Relaxed structures: Mn2Fe2PtNi3

In Mn2Fe2PtNi3, every Mn atom was replaced by V, Cr or Co. Each began in the structure of Mn2Fe2PtNi3, and the atoms and the lattice relaxed within its symmetry.

Mn2Fe2PtNi3 (I4mm), spin-polarized, relaxed in r2SCAN (doubtful):
{"group": "I4mm", "cell": {"a": 3.79, "c": 13.88}, "sites": [["Fe", "4b", 0, 0.5, 0.2556], ["Mn", "4b", 0, 0.5, 0.4943], ["Ni", "2a", 0, 0, 0.1301], ["Ni", "2a", 0, 0, 0.3706], ["Ni", "2a", 0, 0, 0.8717], ["Pt", "2a", 0, 0, 0.6278]]}

V2Fe2PtNi3 (I4mm), spin-polarized, relaxed in r2SCAN:
{"group": "I4mm", "cell": {"a": 3.615, "c": 14.776}, "sites": [["Fe", "4b", 0, 0.5, 0.2548], ["Ni", "2a", 0, 0, 0.1266], ["Ni", "2a", 0, 0, 0.3735], ["Ni", "2a", 0, 0, 0.8738], ["Pt", "2a", 0, 0, 0.6253], ["V", "4b", 0, 0.5, 0.4956]]}

Cr2Fe2PtNi3 (I4mm), spin-polarized, relaxed in r2SCAN (doubtful):
{"group": "I4mm", "cell": {"a": 3.718, "c": 14.161}, "sites": [["Cr", "4b", 0, 0.5, 0.4948], ["Fe", "4b", 0, 0.5, 0.2555], ["Ni", "2a", 0, 0, 0.1277], ["Ni", "2a", 0, 0, 0.3732], ["Ni", "2a", 0, 0, 0.8735], ["Pt", "2a", 0, 0, 0.6249]]}

Co2Fe2PtNi3 (I4mm), spin-polarized, relaxed in PBEsol:
{"group": "I4mm", "cell": {"a": 3.541, "c": 14.41}, "sites": [["Co", "4b", 0, 0.5, 0.4953], ["Fe", "4b", 0, 0.5, 0.255], ["Ni", "2a", 0, 0, 0.1224], ["Ni", "2a", 0, 0, 0.376], ["Ni", "2a", 0, 0, 0.8769], ["Pt", "2a", 0, 0, 0.624]]}

Co2Fe2PtNi3 (I4mm), spin-polarized, relaxed in r2SCAN:
{"group": "I4mm", "cell": {"a": 3.572, "c": 14.555}, "sites": [["Co", "4b", 0, 0.5, 0.4952], ["Fe", "4b", 0, 0.5, 0.255], ["Ni", "2a", 0, 0, 0.1222], ["Ni", "2a", 0, 0, 0.3769], ["Ni", "2a", 0, 0, 0.8772], ["Pt", "2a", 0, 0, 0.6234]]}

V2Fe2PtNi3 (I4mm), held on the lattice of Mn2Fe2PtNi3, spin-polarized, relaxed in PBEsol:
{"group": "I4mm", "cell": {"a": 3.549, "c": 14.418}, "sites": [["Fe", "4b", 0, 0.5, 0.255], ["Ni", "2a", 0, 0, 0.1278], ["Ni", "2a", 0, 0, 0.3723], ["Ni", "2a", 0, 0, 0.8728], ["Pt", "2a", 0, 0, 0.6266], ["V", "4b", 0, 0.5, 0.4953]]}

V2Fe2PtNi3 (I4mm), held on the lattice of Mn2Fe2PtNi3, spin-polarized, relaxed in r2SCAN (doubtful):
{"group": "I4mm", "cell": {"a": 3.79, "c": 13.884}, "sites": [["Fe", "4b", 0, 0.5, 0.2555], ["Ni", "2a", 0, 0, 0.1261], ["Ni", "2a", 0, 0, 0.3725], ["Ni", "2a", 0, 0, 0.8739], ["Pt", "2a", 0, 0, 0.6267], ["V", "4b", 0, 0.5, 0.4949]]}
